Relaxed structures: Ge2ZrSnO6

Hydrostatic pressure was applied to Ge2ZrSnO6. The atoms and the lattice relaxed at each pressure.

Ge2ZrSnO6 (R3m), relaxed in LDA (CP2K):
{"group": "R3m", "cell": {"a": 5.691, "c": 14.432}, "sites": [["Ge", "3a", 0, 0, 0.3118], ["Ge", "3a", 0, 0, 0.8124], ["O", "9b", 0.1826, 0.3652, 0.5695], ["O", "9b", 0.1842, 0.3685, 0.0704], ["Sn", "3a", 0, 0, 0.5111], ["Zr", "3a", 0, 0, 0.0128]]}

Ge2ZrSnO6 (R3m), at 3 GPa, relaxed in PBEsol (VASP):
{"group": "R3m", "cell": {"a": 5.725, "c": 14.39}, "sites": [["Ge", "3a", 0, 0, 0.1885], ["Ge", "3a", 0, 0, 0.6894], ["O", "9b", 0.0327, 0.5164, 0.7634], ["O", "9b", 0.0352, 0.5176, 0.2628], ["Sn", "3a", 0, 0, 0.4893], ["Zr", "3a", 0, 0, 0.9866]]}

Ge2ZrSnO6 (R3m), at 3 GPa, relaxed in LDA (CP2K):
{"group": "R3m", "cell": {"a": 5.669, "c": 14.195}, "sites": [["Ge", "3a", 0, 0, 0.1894], ["Ge", "3a", 0, 0, 0.6901], ["O", "9b", 0.0326, 0.5163, 0.7636], ["O", "9b", 0.0366, 0.5183, 0.2627], ["Sn", "3a", 0, 0, 0.488], ["Zr", "3a", 0, 0, 0.9859]]}

Ge2ZrSnO6 (R3m), at 6 GPa, relaxed in PBEsol (VASP):
{"group": "R3m", "cell": {"a": 5.707, "c": 14.129}, "sites": [["Ge", "3a", 0, 0, 0.1905], ["Ge", "3a", 0, 0, 0.6914], ["O", "9b", 0.0341, 0.517, 0.7631], ["O", "9b", 0.0369, 0.5185, 0.2627], ["Sn", "3a", 0, 0, 0.4879], ["Zr", "3a", 0, 0, 0.985]]}

Ge2ZrSnO6 (R3m), at 6 GPa, relaxed in LDA (CP2K):
{"group": "R3m", "cell": {"a": 5.651, "c": 13.953}, "sites": [["Ge", "3a", 0, 0, 0.1911], ["Ge", "3a", 0, 0, 0.6921], ["O", "9b", 0.0336, 0.5168, 0.7633], ["O", "9b", 0.0383, 0.5191, 0.2626], ["Sn", "3a", 0, 0, 0.4868], ["Zr", "3a", 0, 0, 0.9844]]}

Ge2ZrSnO6 (R3m), at 9 GPa, relaxed in PBEsol (VASP):
{"group": "R3m", "cell": {"a": 5.696, "c": 13.843}, "sites": [["Ge", "3a", 0, 0, 0.3064], ["Ge", "3a", 0, 0, 0.8075], ["O", "9b", 0.1845, 0.3691, 0.5704], ["O", "9b", 0.1862, 0.3725, 0.0706], ["Sn", "3a", 0, 0, 0.5138], ["Zr", "3a", 0, 0, 0.0171]]}

Ge2ZrSnO6 (R3m), at 9 GPa, relaxed in LDA (CP2K):
{"group": "R3m", "cell": {"a": 5.641, "c": 13.687}, "sites": [["Ge", "3a", 0, 0, 0.3058], ["Ge", "3a", 0, 0, 0.807], ["O", "9b", 0.1841, 0.3683, 0.5703], ["O", "9b", 0.1869, 0.3738, 0.0706], ["Sn", "3a", 0, 0, 0.5147], ["Zr", "3a", 0, 0, 0.0176]]}
